Relaxed structures: Hg3ZnSeTe3

In Hg3ZnSeTe3, one Te atom in 12 (next to 4 Hg) was replaced by P, Sb or Bi. All runs used one cell of 32 atoms, in which the atoms and the lattice relaxed.

Hg3ZnSeTe3 (R3m), relaxed in r2SCAN (VASP):
{"group": "R3m", "cell": {"a": 4.501, "c": 44.181}, "sites": [["Hg", "3a", 0, 0, 0.0008], ["Hg", "3a", 0, 0, 0.2464], ["Hg", "3a", 0, 0, 0.5004], ["Se", "3a", 0, 0, 0.1861], ["Te", "3a", 0, 0, 0.4359], ["Te", "3a", 0, 0, 0.6917], ["Te", "3a", 0, 0, 0.9371], ["Zn", "3a", 0, 0, 0.7516]]}

Hg3ZnSeTe3 (R3m), relaxed in PBEsol (VASP):
{"group": "R3m", "cell": {"a": 4.466, "c": 43.781}, "sites": [["Hg", "3a", 0, 0, 0.0008], ["Hg", "3a", 0, 0, 0.2464], ["Hg", "3a", 0, 0, 0.5004], ["Se", "3a", 0, 0, 0.186], ["Te", "3a", 0, 0, 0.4359], ["Te", "3a", 0, 0, 0.6916], ["Te", "3a", 0, 0, 0.9371], ["Zn", "3a", 0, 0, 0.7517]]}

Hg3ZnSeTe3 (R3m), relaxed in SOGGA11 (VASP):
{"group": "R3m", "cell": {"a": 4.63, "c": 45.482}, "sites": [["Hg", "3a", 0, 0, 0.001], ["Hg", "3a", 0, 0, 0.2467], ["Hg", "3a", 0, 0, 0.5002], ["Se", "3a", 0, 0, 0.1864], ["Te", "3a", 0, 0, 0.4357], ["Te", "3a", 0, 0, 0.6915], ["Te", "3a", 0, 0, 0.9373], ["Zn", "3a", 0, 0, 0.7512]]}

P substituting for Te (next to 4 Hg) in Hg3ZnSeTe3 (R3m), 1 in 12, relaxed in r2SCAN (VASP):
{"group": "R3m", "cell": {"a": 8.906, "c": 43.971}, "sites": [["Hg", "3a", 0, 0, 0.0077], ["Hg", "3a", 0, 0, 0.4986], ["Hg", "3a", 0, 0, 0.751], ["Hg", "9b", 0.0004, 0.5002, 0.4991], ["Hg", "9b", 0.0385, 0.5193, 0.7517], ["Hg", "9b", 0.1689, 0.3377, 0.3336], ["P", "3a", 0, 0, 0.0634], ["Se", "3a", 0, 0, 0.8125], ["Se", "9b", 0.0005, 0.5002, 0.8126], ["Te", "3a", 0, 0, 0.3085], ["Te", "3a", 0, 0, 0.5639], ["Te", "9b", 0.0001, 0.5, 0.5637], ["Te", "9b", 0.0092, 0.5046, 0.0636], ["Te", "9b", 0.171, 0.3421, 0.6424], ["Zn", "3a", 0, 0, 0.2484], ["Zn", "9b", 0.1669, 0.3339, 0.582]]}

P substituting for Te (next to 4 Hg) in Hg3ZnSeTe3 (R3m), 1 in 12, relaxed in PBEsol (VASP):
{"group": "R3m", "cell": {"a": 8.835, "c": 43.613}, "sites": [["Hg", "3a", 0, 0, 0.2487], ["Hg", "3a", 0, 0, 0.5012], ["Hg", "3a", 0, 0, 0.9923], ["Hg", "9b", 0.0004, 0.5002, 0.501], ["Hg", "9b", 0.0044, 0.5022, 0], ["Hg", "9b", 0.1847, 0.3694, 0.5818], ["P", "3a", 0, 0, 0.9364], ["Se", "3a", 0, 0, 0.1873], ["Se", "9b", 0.1668, 0.3335, 0.5208], ["Te", "3a", 0, 0, 0.436], ["Te", "3a", 0, 0, 0.6914], ["Te", "9b", 0.0095, 0.5047, 0.6908], ["Te", "9b", 0.1667, 0.3334, 0.7696], ["Te", "9b", 0.1711, 0.3422, 0.2698], ["Zn", "3a", 0, 0, 0.7515], ["Zn", "9b", 0.0008, 0.5004, 0.7513]]}

Sb substituting for Te (next to 4 Hg) in Hg3ZnSeTe3 (R3m), 1 in 12, spin-polarized, relaxed in r2SCAN (VASP):
{"group": "R3m", "cell": {"a": 8.956, "c": 44.41}, "sites": [["Hg", "3a", 0, 0, 0.2495], ["Hg", "3a", 0, 0, 0.4998], ["Hg", "3a", 0, 0, 0.9987], ["Hg", "9b", 0.0016, 0.5008, 0.0005], ["Hg", "9b", 0.169, 0.3379, 0.8337], ["Hg", "9b", 0.1745, 0.349, 0.5787], ["Sb", "3a", 0, 0, 0.9378], ["Se", "3a", 0, 0, 0.1881], ["Se", "9b", 0.0011, 0.5005, 0.1856], ["Te", "3a", 0, 0, 0.4358], ["Te", "3a", 0, 0, 0.692], ["Te", "9b", 0.0019, 0.5009, 0.692], ["Te", "9b", 0.1669, 0.3338, 0.7695], ["Te", "9b", 0.1702, 0.3403, 0.2705], ["Zn", "3a", 0, 0, 0.7517], ["Zn", "9b", 0.1668, 0.3335, 0.085]]}

Sb substituting for Te (next to 4 Hg) in Hg3ZnSeTe3 (R3m), 1 in 12, spin-polarized, relaxed in PBEsol (VASP):
{"group": "R3m", "cell": {"a": 8.885, "c": 44.028}, "sites": [["Hg", "3a", 0, 0, 0.0013], ["Hg", "3a", 0, 0, 0.5003], ["Hg", "3a", 0, 0, 0.7514], ["Hg", "9b", 0.0028, 0.5014, 0.4996], ["Hg", "9b", 0.0129, 0.5064, 0.7544], ["Hg", "9b", 0.1676, 0.3352, 0.3327], ["Sb", "3a", 0, 0, 0.0624], ["Se", "3a", 0, 0, 0.8123], ["Se", "9b", 0.1674, 0.3347, 0.1476], ["Te", "3a", 0, 0, 0.3082], ["Te", "3a", 0, 0, 0.5642], ["Te", "9b", 0.0003, 0.5001, 0.5638], ["Te", "9b", 0.0058, 0.5029, 0.0628], ["Te", "9b", 0.1678, 0.3356, 0.6414], ["Zn", "3a", 0, 0, 0.2484], ["Zn", "9b", 0, 0.5, 0.2483]]}

Sb substituting for Te (next to 4 Hg) in Hg3ZnSeTe3 (R3m), 1 in 12, spin-polarized, relaxed in SOGGA11 (VASP):
{"group": "R3m", "cell": {"a": 9.207, "c": 45.668}, "sites": [["Hg", "3a", 0, 0, 0.0022], ["Hg", "3a", 0, 0, 0.5], ["Hg", "3a", 0, 0, 0.7518], ["Hg", "9b", 0.0019, 0.5009, 0.5], ["Hg", "9b", 0.0113, 0.5057, 0.7539], ["Hg", "9b", 0.1684, 0.3368, 0.332], ["Sb", "3a", 0, 0, 0.0628], ["Se", "3a", 0, 0, 0.8127], ["Se", "9b", 0.1672, 0.3344, 0.1472], ["Te", "3a", 0, 0, 0.3086], ["Te", "3a", 0, 0, 0.5642], ["Te", "9b", 0.0036, 0.5018, 0.0624], ["Te", "9b", 0.1667, 0.3335, 0.8975], ["Te", "9b", 0.1684, 0.3368, 0.6413], ["Zn", "3a", 0, 0, 0.2492], ["Zn", "9b", 0.0002, 0.5001, 0.2486]]}

Bi substituting for Te (next to 4 Hg) in Hg3ZnSeTe3 (R3m), 1 in 12, spin-polarized, relaxed in r2SCAN (VASP):
{"group": "R3m", "cell": {"a": 8.968, "c": 44.589}, "sites": [["Bi", "3a", 0, 0, 0.0612], ["Hg", "3a", 0, 0, 0.5006], ["Hg", "3a", 0, 0, 0.7505], ["Hg", "3a", 0, 0, 0.9984], ["Hg", "9b", 0.0059, 0.503, 0.5], ["Hg", "9b", 0.0084, 0.5042, 0.7557], ["Hg", "9b", 0.1668, 0.3336, 0.3327], ["Se", "3a", 0, 0, 0.8117], ["Se", "9b", 0.1672, 0.3345, 0.1484], ["Te", "3a", 0, 0, 0.3078], ["Te", "3a", 0, 0, 0.5641], ["Te", "9b", 0.0006, 0.5003, 0.5639], ["Te", "9b", 0.0015, 0.5007, 0.3076], ["Te", "9b", 0.0063, 0.5031, 0.0626], ["Zn", "3a", 0, 0, 0.2482], ["Zn", "9b", 0.0008, 0.5004, 0.2483]]}

Bi substituting for Te (next to 4 Hg) in Hg3ZnSeTe3 (R3m), 1 in 12, spin-polarized, relaxed in PBEsol (VASP):
{"group": "R3m", "cell": {"a": 8.898, "c": 44.189}, "sites": [["Bi", "3a", 0, 0, 0.0614], ["Hg", "3a", 0, 0, 0.5006], ["Hg", "3a", 0, 0, 0.7513], ["Hg", "3a", 0, 0, 0.9984], ["Hg", "9b", 0.0041, 0.5021, 0.4999], ["Hg", "9b", 0.0059, 0.5029, 0.7554], ["Hg", "9b", 0.167, 0.3339, 0.3327], ["Se", "3a", 0, 0, 0.8122], ["Se", "9b", 0.1674, 0.3347, 0.1482], ["Te", "3a", 0, 0, 0.308], ["Te", "3a", 0, 0, 0.5642], ["Te", "9b", 0.0005, 0.5002, 0.5639], ["Te", "9b", 0.0011, 0.5006, 0.3077], ["Te", "9b", 0.0051, 0.5025, 0.0626], ["Zn", "3a", 0, 0, 0.2483], ["Zn", "9b", 0.0006, 0.5003, 0.2482]]}

Bi substituting for Te (next to 4 Hg) in Hg3ZnSeTe3 (R3m), 1 in 12, spin-polarized, relaxed in SOGGA11 (VASP):
{"group": "R3m", "cell": {"a": 9.22, "c": 45.847}, "sites": [["Bi", "3a", 0, 0, 0.9387], ["Hg", "3a", 0, 0, 0.001], ["Hg", "3a", 0, 0, 0.2484], ["Hg", "3a", 0, 0, 0.4995], ["Hg", "9b", 0.0012, 0.5006, 0.0012], ["Hg", "9b", 0.1683, 0.3366, 0.8332], ["Hg", "9b", 0.1704, 0.3407, 0.5783], ["Se", "3a", 0, 0, 0.1874], ["Se", "9b", 0.0013, 0.5006, 0.1856], ["Te", "3a", 0, 0, 0.4358], ["Te", "3a", 0, 0, 0.6918], ["Te", "9b", 0.1668, 0.3335, 0.7692], ["Te", "9b", 0.1668, 0.3336, 0.0256], ["Te", "9b", 0.1685, 0.3369, 0.2709], ["Zn", "3a", 0, 0, 0.7512], ["Zn", "9b", 0.167, 0.334, 0.0848]]}
